Crystal record: Ba6N2BiAs (Fm-3m)

Ba6N2BiAs was modelled from Sr3NBi (Pm-3m) by replacing Sr by Ba, then replacing 50% of the Bi by As in an ordered pattern.

The geometry is from r2SCAN (VASP, 520 eV cutoff) under symmetry constraints. Single-point runs followed with the hybrid HSE06 (VASP). Values from PBEsol (VASP) and the machine-learned potential PET-MAD-S 1.6+D3(BJ) follow a separate relaxation.

Computing times, on virtual CPUs of a shared Intel Xeon server
Method | k-points | One run
r2SCAN (VASP) | 5×5×5 | not given
r2SCAN (GPAW) | 5×5×5 | 34 min on 8 CPUs
PBEsol (VASP) | 5×5×5 | not given
rSCAN (VASP) | 5×5×5 | not given
HSE06 (VASP) | 3×3×3 | not given
PET-MAD-S 1.6+D3(BJ) | n/a | under 1 s on 1 CPU
One run is the wall time to compute the 10-atom cell from scratch, at fixed geometry with those k-points, plus any analysis of its bands, orbitals and charges, which differs between methods.

A machine-learned potential finds that this structure, once disturbed, distorts and gains at least 29 meV per atom. Spin-orbit coupling is left out of the properties listed below, though the crystal holds Bi.

The crystal is cubic (Fm-3m). Its primitive cell in extended XYZ format, in Å:
10
Lattice="5.4803 0 5.4803 0 5.4803 5.4803 -5.4803 0 5.4803" pbc="T T T"
N -2.74 2.74 8.22
N 2.74 2.74 8.22
Ba -2.74 2.74 5.48
Ba 2.74 2.74 5.48
Ba 0 2.74 2.74
Ba 0 2.74 8.22
Ba 2.74 0 2.74
Ba -2.74 0 2.74
As 0 0 0
Bi 0 0 5.48

Property | r2SCAN | HSE06 | PBEsol | PET-MAD-S 1.6+D3(BJ)
Band gap (eV) | 0.18 | 0.65 | 0.00 | n/a
Formation energy (eV/atom) | −0.977 | n/a | −0.827 | −1.031
Volume per atom (Å³) | 32.92 | n/a | 31.67 | 31.77
Bulk modulus (GPa) | n/a | n/a | n/a | 44

The r2SCAN gap is so narrow that the bands may be crossed or inverted.

At 0 K, PET-MAD-S 1.6+D3(BJ) finds it unstable, with imaginary vibration at the zone centre (down to 87i cm⁻¹).